Relaxed structures: Al8P2As3Sb3

One point defect at a time was put into Al8P2As3Sb3: Al vacancy (site 1 of 8); As vacancy (site 2 of 3). The perfect cell has 32 atoms. Its lattice was held, and the atoms relaxed.

Al8P2As3Sb3 (Cm), relaxed in r2SCAN:
{"group": "Cm", "cell": {"a": 26.915, "b": 4.11, "c": 7.122, "beta": 94.99}, "sites": [["Al", "2a", 0.008, 0.5, 0.4873], ["Al", "2a", 0.1265, 0.5, 0.8642], ["Al", "2a", 0.1328, 0, 0.3852], ["Al", "2a", 0.2448, 0, 0.7433], ["Al", "2a", 0.2498, 0.5, 0.2549], ["Al", "2a", 0.3722, 0.5, 0.5971], ["Al", "2a", 0.3724, 0, 0.1488], ["Al", "2a", 0.4935, 0.5, 0.0159], ["As", "2a", 0.1005, 0.5, 0.5259], ["As", "2a", 0.218, 0.5, 0.9083], ["As", "2a", 0.465, 0, 0.1671], ["P", "2a", 0.2218, 0, 0.4053], ["P", "2a", 0.34, 0.5, 0.2763], ["Sb", "2a", 0.092, 0, 0.0367], ["Sb", "2a", 0.3425, 0, 0.7838], ["Sb", "2a", 0.4704, 0.5, 0.65]]}

Al8P2As3Sb3 (Cm), relaxed in PBEsol:
{"group": "Cm", "cell": {"a": 26.852, "b": 4.102, "c": 7.104, "beta": 94.97}, "sites": [["Al", "2a", 0.0071, 0, 0.9843], ["Al", "2a", 0.1278, 0, 0.4038], ["Al", "2a", 0.1279, 0.5, 0.8504], ["Al", "2a", 0.2503, 0, 0.7449], ["Al", "2a", 0.2552, 0.5, 0.2566], ["Al", "2a", 0.3668, 0.5, 0.6153], ["Al", "2a", 0.3738, 0, 0.1352], ["Al", "2a", 0.4915, 0, 0.5128], ["As", "2a", 0.0353, 0.5, 0.832], ["As", "2a", 0.2821, 0, 0.0913], ["As", "2a", 0.399, 0, 0.4744], ["P", "2a", 0.1603, 0, 0.7245], ["P", "2a", 0.2778, 0.5, 0.5948], ["Sb", "2a", 0.0295, 0, 0.3508], ["Sb", "2a", 0.1573, 0.5, 0.2159], ["Sb", "2a", 0.4086, 0.5, 0.9628]]}

Al8P2As3Sb3 (Cm), relaxed in r2SCAN+rVV10:
{"group": "Cm", "cell": {"a": 26.847, "b": 4.099, "c": 7.103, "beta": 94.98}, "sites": [["Al", "2a", 0.0082, 0.5, 0.4872], ["Al", "2a", 0.1264, 0.5, 0.8643], ["Al", "2a", 0.1329, 0, 0.385], ["Al", "2a", 0.2448, 0, 0.7434], ["Al", "2a", 0.2498, 0.5, 0.2548], ["Al", "2a", 0.3722, 0.5, 0.5967], ["Al", "2a", 0.3723, 0, 0.149], ["Al", "2a", 0.4933, 0.5, 0.016], ["As", "2a", 0.1006, 0.5, 0.5257], ["As", "2a", 0.2179, 0.5, 0.9084], ["As", "2a", 0.4649, 0, 0.1675], ["P", "2a", 0.2219, 0, 0.4052], ["P", "2a", 0.3399, 0.5, 0.276], ["Sb", "2a", 0.0918, 0, 0.0368], ["Sb", "2a", 0.3426, 0, 0.784], ["Sb", "2a", 0.4705, 0.5, 0.6499]]}

A neutral Al vacancy (site 1 of 8) in Al8P2As3Sb3 (Cm), 32-atom cell, relaxed in r2SCAN:
31
Lattice="-0.6225 -4.1095 7.0947 0.6225 -4.1095 -7.0947 13.4576 2.0548 0.0065" pbc="T T T"
Al 7.2 -2.057 -5.3
P 9.604 -2.057 -5.093
Al 3.846 -4.108 -4.569
P 6.261 -4.105 -4.303
As 3.011 -2.069 -3.49
Al 10.287 -2.06 -2.825
Sb 12.895 -2.06 -2.392
Al 6.693 -4.111 -1.873
Sb 9.321 -4.083 -1.44
Sb 9.382 -0.028 -1.42
Al 3.463 -6.189 -1.088
Al 3.48 -2.031 -1.077
As 5.896 -6.177 -0.673
As 5.923 -2.041 -0.65
Sb 2.071 -0.003 -0.059
Sb 2.427 -4.11 0.172
Al 13.204 -2.054 0.253
As 12.419 -4.167 1.21
Al 9.969 -4.076 1.174
Al 9.991 -0.03 1.188
As 12.434 0.059 1.217
Al 6.602 -2.051 1.842
P 9.022 -2.049 2.151
Al 3.359 -4.113 2.627
P 5.733 -4.114 2.863
Al -0.085 -6.172 3.428
Al -0.071 -2.048 3.429
As 2.394 -2.043 3.596
Al 9.762 -2.049 4.464
Sb 12.562 -2.051 4.918
Al 6.153 -4.106 5.259

A neutral Al vacancy (site 1 of 8) in Al8P2As3Sb3 (Cm), 32-atom cell, relaxed in PBEsol:
31
Lattice="-0.6198 -4.1023 7.0765 0.6198 -4.1023 -7.0765 13.4262 2.0511 0.0088" pbc="T T T"
Al 7.19 -2.054 -5.283
P 9.59 -2.056 -5.093
Al 3.846 -4.101 -4.535
P 6.256 -4.098 -4.286
As 3.001 -2.052 -3.473
Al 10.277 -2.061 -2.828
Sb 12.883 -2.061 -2.38
Al 6.662 -4.102 -1.861
Sb 9.293 -4.07 -1.429
Sb 9.368 -0.037 -1.411
Al 3.432 -6.213 -1.065
Al 3.449 -1.992 -1.05
As 5.873 -6.17 -0.663
As 5.901 -2.032 -0.637
Sb 1.966 -0.002 -0.006
Sb 2.398 -4.103 0.162
Al 13.146 -2.049 0.28
As 12.428 -4.234 1.147
As 12.449 0.139 1.15
Al 9.97 -4.073 1.174
Al 9.998 -0.026 1.188
Al 6.605 -2.046 1.84
P 9.026 -2.044 2.143
Al 3.364 -4.105 2.607
P 5.737 -4.105 2.854
Al -0.094 -6.144 3.398
Al -0.08 -2.068 3.394
As 2.386 -2.053 3.592
Al 9.74 -2.043 4.456
Sb 12.509 -2.047 4.936
Al 6.14 -4.098 5.248

A neutral Al vacancy (site 1 of 8) in Al8P2As3Sb3 (Cm), 32-atom cell, relaxed in r2SCAN+rVV10:
31
Lattice="-0.6204 -4.0992 7.0762 0.6204 -4.0992 -7.0762 13.4234 2.0496 0.0074" pbc="T T T"
Al 7.183 -2.052 -5.286
P 9.58 -2.053 -5.082
Al 3.835 -4.098 -4.557
P 6.245 -4.095 -4.293
As 3.003 -2.061 -3.483
Al 10.263 -2.056 -2.818
Sb 12.866 -2.057 -2.383
Al 6.671 -4.101 -1.867
Sb 9.294 -4.07 -1.43
Sb 9.359 -0.032 -1.41
Al 3.45 -6.177 -1.088
Al 3.468 -2.021 -1.075
As 5.876 -6.163 -0.669
As 5.906 -2.035 -0.644
Sb 2.046 -0.001 -0.055
Sb 2.41 -4.099 0.166
Al 13.157 -2.048 0.262
As 12.397 -4.18 1.191
Al 9.95 -4.067 1.175
Al 9.975 -0.03 1.189
As 12.414 0.086 1.196
Al 6.593 -2.046 1.839
P 9.009 -2.044 2.152
Al 3.354 -4.102 2.613
P 5.723 -4.103 2.855
Al -0.088 -6.151 3.413
Al -0.075 -2.051 3.412
As 2.386 -2.04 3.582
Al 9.742 -2.044 4.464
Sb 12.531 -2.046 4.928
Al 6.137 -4.096 5.247

A neutral As vacancy (site 2 of 3) in Al8P2As3Sb3 (Cm), 32-atom cell, spin-polarized, relaxed in r2SCAN:
31
Lattice="-0.6225 -4.1095 7.0947 0.6225 -4.1095 -7.0947 13.4576 2.0548 0.0065" pbc="T T T"
Al 7.156 -2.072 -5.262
P 9.591 -2.034 -5.123
Al 3.987 -4.316 -4.356
P 6.346 -4.162 -4.195
Al 0.456 -6.061 -3.621
Al 10.37 -1.982 -2.876
Sb 13.03 -1.79 -2.576
Al 6.811 -4.134 -1.799
Sb 9.463 -4.073 -1.543
Sb 9.32 0.003 -1.536
Al 3.433 -2.124 -1.115
Al 3.486 -6.168 -0.915
As 5.879 -2.101 -0.669
As 5.935 -6.186 -0.641
Al 13.246 -2.01 0.043
Al 13.256 -6.112 0.139
Sb 2.414 -4.109 0.266
Sb 2.454 -0.047 0.271
Al 9.983 -4.098 1.079
Al 9.891 0.001 1.063
As 12.493 -4.036 1.243
As 12.38 0.029 1.181
Al 6.485 -2.152 1.823
P 8.941 -2.082 1.972
Al 3.024 -4.283 2.829
P 5.513 -4.21 2.906
Al 0.384 -5.901 3.424
As 2.292 -2.117 3.794
Al 9.672 -2.075 4.236
Sb 12.305 -2.016 4.621
Al 6.084 -4.154 5.266

A neutral As vacancy (site 2 of 3) in Al8P2As3Sb3 (Cm), 32-atom cell, spin-polarized, relaxed in PBEsol:
31
Lattice="-0.6198 -4.1023 7.0765 0.6198 -4.1023 -7.0765 13.4262 2.0511 0.0088" pbc="T T T"
Al 7.138 -2.066 -5.252
P 9.564 -2.029 -5.108
Al 3.979 -4.311 -4.359
P 6.34 -4.152 -4.189
Al 0.445 -6.04 -3.598
Al 10.363 -1.974 -2.87
Sb 13.02 -1.75 -2.565
Al 6.812 -4.123 -1.796
Sb 9.478 -4.072 -1.533
Sb 9.294 -0.003 -1.525
Al 3.363 -2.132 -1.212
Al 3.467 -6.148 -0.897
As 5.82 -2.102 -0.693
As 5.922 -6.172 -0.642
Al 13.189 -2.024 0.055
Al 13.202 -6.094 0.156
Sb 2.388 -4.083 0.272
Sb 2.433 -0.065 0.251
Al 9.975 -4.094 1.095
Al 9.857 -0.001 1.073
As 12.34 0.024 1.192
As 12.486 -4.031 1.314
Al 6.447 -2.151 1.8
P 8.901 -2.084 1.956
Al 3.028 -4.271 2.822
P 5.497 -4.2 2.89
Al 0.509 -5.878 3.468
As 2.284 -2.11 3.791
Al 9.656 -2.089 4.212
Sb 12.294 -2.03 4.614
Al 6.061 -4.15 5.247

A neutral As vacancy (site 2 of 3) in Al8P2As3Sb3 (Cm), 32-atom cell, spin-polarized, relaxed in r2SCAN+rVV10:
31
Lattice="-0.6204 -4.0992 7.0762 0.6204 -4.0992 -7.0762 13.4234 2.0496 0.0074" pbc="T T T"
Al 7.136 -2.067 -5.248
P 9.564 -2.028 -5.11
Al 3.97 -4.29 -4.332
P 6.329 -4.149 -4.182
Al 0.455 -6.044 -3.61
Al 10.35 -1.974 -2.87
Sb 13.005 -1.775 -2.573
Al 6.801 -4.124 -1.793
Sb 9.452 -4.064 -1.538
Sb 9.295 0.002 -1.53
Al 3.418 -2.126 -1.135
Al 3.472 -6.155 -0.909
As 5.859 -2.098 -0.669
As 5.919 -6.169 -0.638
Al 13.205 -2.006 0.042
Al 13.217 -6.097 0.14
Sb 2.402 -4.097 0.266
Sb 2.445 -0.055 0.271
Al 9.962 -4.089 1.08
Al 9.862 0 1.064
As 12.344 0.028 1.181
As 12.466 -4.025 1.25
Al 6.458 -2.147 1.818
P 8.91 -2.079 1.964
Al 3.014 -4.276 2.824
P 5.494 -4.201 2.899
Al 0.417 -5.882 3.416
As 2.287 -2.111 3.785
Al 9.651 -2.074 4.22
Sb 12.28 -2.017 4.607
Al 6.067 -4.144 5.253
